TlPbBrCl2 (P4/mmm)

This crystal was derived from CsSnBrI2 (P4/mmm; itself made from CsSnI3 by substitution) by replacing I by Cl, then replacing Sn by Pb, then replacing Cs by Tl.

We optimised the atoms and lattice with plane-wave PBEsol in Quantum ESPRESSO, keeping the symmetry. We then ran G0W0@LDA (ABINIT) and r2SCAN (VASP) on the result. For comparison we relaxed it with the machine-learned potential SevenNet-l3i5.

Computing times, on virtual CPUs of a shared server
Method | k-points | One run
PBEsol (Quantum ESPRESSO) | 4×4×4 | 3 min on 1 CPU
r2SCAN (VASP) | 4×4×4 | not given
HSE06@PBE (GPAW) | 3×3×2 | not given
G0W0@LDA (ABINIT) | 2×2×2 | not given
SevenNet-l3i5 | n/a | under 1 s on 1 CPU
One run is the wall time to compute the 5-atom cell from scratch, at fixed geometry with those k-points, plus any analysis of its bands, orbitals and charges, which differs between methods.

A machine-learned potential finds that this structure, once disturbed, distorts and gains at least 77 meV per atom. The G0W0@LDA gap is rough, as its k-mesh is coarse. Spin-orbit coupling is left out of the properties listed below, though the crystal holds Pb and Tl. The formation energy's elemental references include the Br2 molecule.

The crystal is tetragonal (P4/mmm). Its primitive cell in extended XYZ format, in Å:
5
Lattice="0 3.9188 -3.9188 0 3.9188 3.9188 5.8675 0 0" pbc="T T T"
Br 2.934 0 0
Pb 0 0 0
Cl 0 1.959 -1.959
Cl 0 1.959 1.959
Tl 2.934 3.919 0

Pb has 2 Br at 2.93 and 4 Cl at 2.77 Å.

Band gap (eV): PBEsol gives 1.35, G0W0@LDA gives 2.48, r2SCAN gives 1.71
Formation energy (eV/atom): PBEsol gives −0.956, SevenNet-l3i5 gives −1.026
Volume per atom (Å³): PBEsol gives 36.04, SevenNet-l3i5 gives 38.47
Bulk modulus (GPa): SevenNet-l3i5 gives 20
Harmonic-mean electron mass (m_e): r2SCAN gives 0.540
Harmonic-mean hole mass (m_e): r2SCAN gives 0.17

In PBEsol the gap is nearly direct; the valence edge is mainly Cl p, Pb s and Br p; the conduction edge is mainly Tl p.

At 0 K, SevenNet-l3i5 finds it unstable, with imaginary vibration at the zone centre (down to 51i cm⁻¹).